Magnetic moments of La2Mn2O7 (Cmc21)

The starting structure is that of La2Ti2O7 (Cmc21), with Ti replaced by Mn.

Method
VASP relaxed the atoms and the lattice in PBE+U, with PBE PAW potentials (O, Mn_pv, La), a 520 eV cutoff, Gaussian smearing of 0.05 eV, U = 3.9 eV on Mn d and 6×4×6 k-points along the computed cell's own vectors. r2SCAN was run once at that geometry, with no U, from the same starting spins. The spins are collinear and spin–orbit coupling is left out, so no moment has an orbital part. An atom's moment is the part within a sphere round it, so the atoms' moments needn't add up to the cell's. In a test, such moments on V to Ni lay typically 0.2 to 0.4 μB from measured ordered moments. In a test, a search of spin orders like the one below ended with antiparallel spins for three in four known antiferromagnets, and with parallel ones for seven in eight ferromagnets.

Computing times, on virtual CPUs of a shared Intel Xeon server
Method | k-points | Work | Runs | Total CPU time
PBE+U (VASP) | 6×4×6 | 1 cell of 22 atoms, relaxed | 4 | 9 h
r2SCAN (VASP) | 6×4×6 | 1 cell of 22 atoms, fixed geometry | 1 | 3.4 h
A total includes any relaxation, mostly from another method's geometry, and further runs for band edges, spin states, other properties or references, whose cells and meshes can differ.

A machine-learned potential finds that the relaxed structure, once disturbed, distorts and gains about 8 meV per atom or more. The PBE+U formation energy is against the pure elements, each relaxed by the same method but with no U on Mn. It includes the fitted corrections of Wang et al. (2021) that the Materials Project uses: −0.687 eV for each O and −1.668 eV for each Mn. In a test on known compounds, such values lay typically 0.05 eV per atom from measured enthalpies, and over 0.18 in one case of ten. It doesn't show whether the crystal is stable against other compounds.

Structure
The crystal is orthorhombic (Cmc21). Its 22-atom cell in fractional coordinates:
a, b, c = 3.906, 5.469, 12.85 Å; α, β, γ = 90°, 81.26°, 90°
O 0.2177 0.4225 0.5647
O 0.7823 0.9225 0.4353
O 0.1133 0.5355 0.7735
O 0.8867 0.0355 0.2265
O 0.6542 0.243 0.6916
O 0.3458 0.743 0.3084
O 0.5471 0.7518 0.9058
O 0.4529 0.2518 0.0942
O 0.0091 0.4621 0.9817
O 0.9909 0.9621 0.0183
O 0.906 0.5434 0.1881
O 0.094 0.0434 0.8119
O 0.7962 0.4476 0.4076
O 0.2038 0.9476 0.5924
Mn 0.1612 0.2106 0.6776
Mn 0.8388 0.7106 0.3224
Mn 0.0563 0.7489 0.8874
Mn 0.9437 0.2489 0.1126
La 0.7011 0.6742 0.5977
La 0.2989 0.1742 0.4023
La 0.5558 0.2647 0.8884
La 0.4442 0.7647 0.1116

Spin moments in μB, in the same order of atoms:
PBE+U: −0.04 −0.04 −0.04 −0.04 −0.07 −0.07 −0.07 −0.07 −0.04 −0.04 −0.04 −0.04 −0.03 −0.03 3.04 3.04 3.13 3.13 0.02 0.02 0.02 0.02
r2SCAN: 0.02 0.02 0.05 0.05 0.00 0.00 0.00 0.00 0.01 0.01 0.02 0.02 0.04 0.04 2.80 2.80 2.85 2.85 0.02 0.02 0.01 0.01

Results
Net spin moment of the 22-atom cell: PBE+U gives 12.00 μB, r2SCAN gives 12.00 μB
Formation energy: PBE+U gives −2.805 eV/atom
Volume: PBE+U gives 12.33 Å³ per atom

In PBE+U the state given has parallel spins, and a gap at the computed k-points. Its spins started with sizes of 5 μB on Mn. The crystal was first relaxed from a start with parallel spins, and two other patterns of signs were then tried at that geometry. The first state is the one given. The nearest other had antiparallel spins that cancel, and lay 4 meV per atom of Mn above it. So small a difference leaves the true order open. The relaxation kept the symmetry of the atoms and their starting spins. Any distortions of under 0.02 Å were then averaged out.